Zr2TiPd4Sb4 (I-42m)

This crystal was modelled from Zr3Pd4Sb4 (I-42m) by replacing 33.3% of the Zr by Ti in an ordered pattern.

VASP relaxed the cell in HSE06, with PBE PAW potentials (Ti_sv, Zr_sv, Pd, Sb_GW), a 450 eV cutoff, Gaussian smearing of 0.02 eV, 25% exact exchange screened at 0.2 1/Å, and energies, forces and stresses corrected to twice the k-points along each axis by r2SCAN's change. A copy was also relaxed with r2SCAN (VASP) and the machine-learned potential PET-MAD-S 1.6.

Computing times, on virtual CPUs of a shared Intel Xeon server
Method | k-points | One run
HSE06 (VASP) | 3×3×3 | not given
r2SCAN (VASP) | 6×6×6 | not given
SCAN (VASP) | 6×6×6 | not given
TASK (VASP) | 6×6×6 | not given
M06-SX (VASP) | 3×3×3 | not given
PET-MAD-S 1.6 | n/a | under 1 s on 1 CPU
PBEsol+DMFT (w2dynamics) | 6×6×6 | 17 min on 8 CPUs
One run is the wall time to compute the 11-atom cell from scratch, at fixed geometry with those k-points, plus any analysis of its bands, orbitals and charges, which differs between methods. Semilocal runs correct the energies, forces and stresses of HSE06 (VASP) for a coarse k-mesh, and a single run's time leaves them out. DMFT's k-points and times are for primitive cells, which can have fewer atoms, and one run covers its bands and all the iterations of its loop.

Spin-orbit coupling is left out of the properties listed below, though the crystal holds Sb. The HSE06 k-mesh is coarse, which can put its gap about 0.05 eV off.

Property | HSE06 | r2SCAN | PET-MAD-S 1.6
Band gap (eV) | 0.81 | 0.66 | n/a
Formation energy (eV/atom) | −0.883 | −0.778 | −0.729
Volume per atom (Å³) | 22.03 | 22.35 | 22.49
Bulk modulus (GPa) | n/a | n/a | 103
Harmonic-mean electron mass (m_e) | n/a | 0.407 | n/a

In HSE06 the gap is indirect. Dynamical mean-field theory (PBEsol+DMFT in w2dynamics; U = 5.1 eV and J = 0.7 eV on Pd d; U = 3.7 eV and J = 0.57 eV on Ti d; a static U of 2 eV on Sb p) describes the paramagnet at 600 K. Such results depend on U and J, and a gap is typically 0.6 eV off. The paramagnet is an insulator, whose states are 32% Ti and Pd d just below the gap and 65% just above. It has a gap of about 0.5 eV and no large unscreened d moment.

At 0 K, PET-MAD-S 1.6 finds no imaginary vibration at the zone centre. Its HSE06 energy of mixing from Zr3Pd4Sb4 and Ti3Pd4Sb4 in the I-42m structure is +7 meV/atom.

The crystal is tetragonal (I-42m). Its primitive cell in extended XYZ format, in Å:
11
Lattice="-3.1299 3.1299 6.1848 3.1299 -3.1299 6.1848 3.1299 3.1299 -6.1848" pbc="T T T"
Ti 0 0 0
Zr 3.13 0 3.092
Zr 0 3.13 3.092
Pd -1.662 1.662 7.73
Pd 1.662 1.662 4.64
Pd 1.662 -1.662 7.73
Pd 1.468 1.468 -1.545
Sb 3.13 0 0
Sb 0 3.13 0
Sb 0 0 3.251
Sb 0 0 9.119